Relaxed structures: TaNbO5

In TaNbO5, every O atom was replaced by S or Se. Each began in the structure of TaNbO5, and the atoms and the lattice relaxed within its symmetry.

TaNbO5 (P4/nmm), relaxed in PBEsol (VASP):
{"group": "P4/nmm", "origin": 2, "cell": {"a": 7.058, "c": 3.954}, "sites": [["Nb", "2a", 0.25, 0.75, 0], ["O", "2c", 0.25, 0.25, 0.2348], ["O", "8i", 0.031, 0.75, 0.2542], ["Ta", "2c", 0.25, 0.25, 0.7013]]}

TaNbO5 (P4/nmm), relaxed in MS-B86bl (VASP):
{"group": "P4/nmm", "origin": 2, "cell": {"a": 7.073, "c": 4.084}, "sites": [["Nb", "2a", 0.25, 0.75, 0], ["O", "2c", 0.25, 0.25, 0.252], ["O", "8i", 0.0307, 0.75, 0.2451], ["Ta", "2c", 0.25, 0.25, 0.6946]]}

TaNbO5 (P4/nmm), relaxed in LDA (SIESTA):
{"group": "P4/nmm", "origin": 2, "cell": {"a": 7.001, "c": 3.895}, "sites": [["Nb", "2a", 0.25, 0.75, 0], ["O", "2c", 0.25, 0.25, 0.225], ["O", "8i", 0.0308, 0.75, 0.2623], ["Ta", "2c", 0.25, 0.25, 0.6981]]}

TaNbS5 (P4/nmm), unstable to distortion according to a learned potential, relaxed in r2SCAN (GPAW) (doubtful: it relaxed to a cell whose proportions differ from the given one's by over 8%):
{"group": "P4/nmm", "origin": 2, "cell": {"a": 8.338, "c": 5.51}, "sites": [["Nb", "2a", 0.25, 0.75, 0], ["S", "2c", 0.25, 0.25, 0.2824], ["S", "8i", 0.0376, 0.75, 0.2552], ["Ta", "2c", 0.25, 0.25, 0.6751]]}

TaNbSe5 (P4/nmm), unstable to distortion according to a learned potential, relaxed in LDA (SIESTA):
{"group": "P4/nmm", "origin": 2, "cell": {"a": 8.838, "c": 5.018}, "sites": [["Nb", "2a", 0.25, 0.75, 0], ["Se", "2c", 0.25, 0.25, 0.2057], ["Se", "8i", 0.0355, 0.75, 0.2875], ["Ta", "2c", 0.25, 0.25, 0.6747]]}
